Relaxed structures: Ba2CdWO6

In Ba2CdWO6 at 6 GPa, every Ba atom was replaced by Ca or Sr. Each began in the structure of Ba2CdWO6, and the atoms and the lattice relaxed at 6 GPa within its symmetry.

Ba2CdWO6 (I4/m), at 6 GPa, relaxed in r2SCAN (our DFT code):
{"group": "I4/m", "cell": {"a": 5.813, "c": 8.302}, "sites": [["Ba", "4d", 0, 0.5, 0.25], ["Cd", "2a", 0, 0, 0], ["O", "4e", 0, 0, 0.2697], ["O", "8h", 0.2015, 0.7406, 0.5], ["W", "2b", 0, 0, 0.5]]}

Ba2CdWO6 (I4/m), at 6 GPa, relaxed in r2SCAN+D3(BJ)-ATM (our DFT code):
{"group": "I4/m", "cell": {"a": 5.8, "c": 8.287}, "sites": [["Ba", "4d", 0, 0.5, 0.25], ["Cd", "2a", 0, 0, 0], ["O", "4e", 0, 0, 0.2695], ["O", "8h", 0.2013, 0.74, 0.5], ["W", "2b", 0, 0, 0.5]]}

Ca2CdWO6 (I4/m), at 6 GPa, relaxed in r2SCAN (our DFT code):
{"group": "I4/m", "cell": {"a": 5.535, "c": 8.085}, "sites": [["Ca", "4d", 0, 0.5, 0.25], ["Cd", "2a", 0, 0, 0], ["O", "4e", 0, 0, 0.2654], ["O", "8h", 0.1455, 0.6885, 0.5], ["W", "2b", 0, 0, 0.5]]}

Ca2CdWO6 (I4/m), at 6 GPa, relaxed in PBEsol (our DFT code):
{"group": "I4/m", "cell": {"a": 5.515, "c": 8.054}, "sites": [["Ca", "4d", 0, 0.5, 0.25], ["Cd", "2a", 0, 0, 0], ["O", "4e", 0, 0, 0.2648], ["O", "8h", 0.1442, 0.6862, 0.5], ["W", "2b", 0, 0, 0.5]]}

Ca2CdWO6 (I4/m), at 6 GPa, relaxed in LDA (VASP):
{"group": "I4/m", "cell": {"a": 5.467, "c": 8.023}, "sites": [["Ca", "4d", 0, 0.5, 0.25], ["Cd", "2a", 0, 0, 0], ["O", "4e", 0, 0, 0.2641], ["O", "8h", 0.1425, 0.6827, 0.5], ["W", "2b", 0, 0, 0.5]]}

Sr2CdWO6 (I4/m), at 6 GPa, relaxed in r2SCAN (our DFT code):
{"group": "I4/m", "cell": {"a": 5.631, "c": 8.259}, "sites": [["Cd", "2a", 0, 0, 0], ["O", "4e", 0, 0, 0.2683], ["O", "8h", 0.1632, 0.704, 0.5], ["Sr", "4d", 0, 0.5, 0.25], ["W", "2b", 0, 0, 0.5]]}

Sr2CdWO6 (I4/m), at 6 GPa, relaxed in PBEsol (our DFT code):
{"group": "I4/m", "cell": {"a": 5.601, "c": 8.234}, "sites": [["Cd", "2a", 0, 0, 0], ["O", "4e", 0, 0, 0.2676], ["O", "8h", 0.1605, 0.7004, 0.5], ["Sr", "4d", 0, 0.5, 0.25], ["W", "2b", 0, 0, 0.5]]}

Sr2CdWO6 (I4/m), at 6 GPa, relaxed in LDA (VASP):
{"group": "I4/m", "cell": {"a": 5.559, "c": 8.21}, "sites": [["Cd", "2a", 0, 0, 0], ["O", "4e", 0, 0, 0.267], ["O", "8h", 0.1591, 0.6973, 0.5], ["Sr", "4d", 0, 0.5, 0.25], ["W", "2b", 0, 0, 0.5]]}

Sr2CdWO6 (I4/m), at 6 GPa, relaxed in r2SCAN+D3(BJ)-ATM (our DFT code):
{"group": "I4/m", "cell": {"a": 5.617, "c": 8.248}, "sites": [["Cd", "2a", 0, 0, 0], ["O", "4e", 0, 0, 0.2681], ["O", "8h", 0.163, 0.7033, 0.5], ["Sr", "4d", 0, 0.5, 0.25], ["W", "2b", 0, 0, 0.5]]}
